BaSrTiPbO6 (Cm)

This crystal was built from BaSrRu2O6 (Imm2; itself made from SrRuO3 by substitution) by replacing Ru by Pb, then replacing 50% of the Pb by Ti in an ordered pattern.

Method
The geometry is from PBEsol (GPAW, 800 eV cutoff) under symmetry constraints. Single-point runs followed with the hybrid r2SCANh (VASP). Values from the machine-learned potential MACE-MPA-0 follow a separate relaxation.

Computing times, on virtual CPUs of a shared server
Method | k-points | One run
PBEsol (GPAW) | 6×6×6 | 5.3 min on 8 CPUs
SCAN (VASP) | 6×6×6 | not given
r2SCANh (VASP) | 3×3×3 | not given
MACE-MPA-0 | n/a | under 1 s on 1 CPU
One run is the wall time to compute the 10-atom cell from scratch, at fixed geometry with those k-points, plus any analysis of its bands, orbitals and charges, which differs between methods.

The r2SCANh k-mesh misses a band edge, which was reached by a step of 0.55 eV along the PBEsol bands. Spin-orbit coupling is left out of the properties listed below, though the crystal holds Pb.

Structure
The crystal is monoclinic (Cm). Its primitive cell in fractional coordinates:
a, b, c = 5.777, 5.76, 5.76 Å; α, β, γ = 119.86°, 90.38°, 119.6°
O 0.0512 0.024 0.5326
O 0.5316 0.5438 0.9878
O 0.465 0.5158 0.4878
O 0.0512 0.5187 0.0273
O 0.9426 0.4304 0.5121
O 0.465 0.9772 0.9493
Sr 0.4907 0.9909 0.4999
Ti 0.2508 0.4996 0.7512
Pb 0.7503 0.4989 0.2514
Ba 0.0014 0.0006 0.0008

Stability
At 0 K, MACE-MPA-0 finds it unstable against strain. Its PBEsol energy of mixing from BaSrPb2O6 and BaSrTi2O6 in the Imm2 structure is +21 meV/atom.

Properties
Band gap (eV): PBEsol gives 1.69, r2SCANh gives 2.89
Formation energy (eV/atom): PBEsol gives −2.474, MACE-MPA-0 gives −2.526
Volume per atom (Å³): PBEsol gives 13.62, MACE-MPA-0 gives 14.19
Harmonic-mean electron mass (m_e): PBEsol gives 0.399

In PBEsol the gap is direct; the valence edge is mainly O p; the conduction edge is mainly Ti d and Pb s.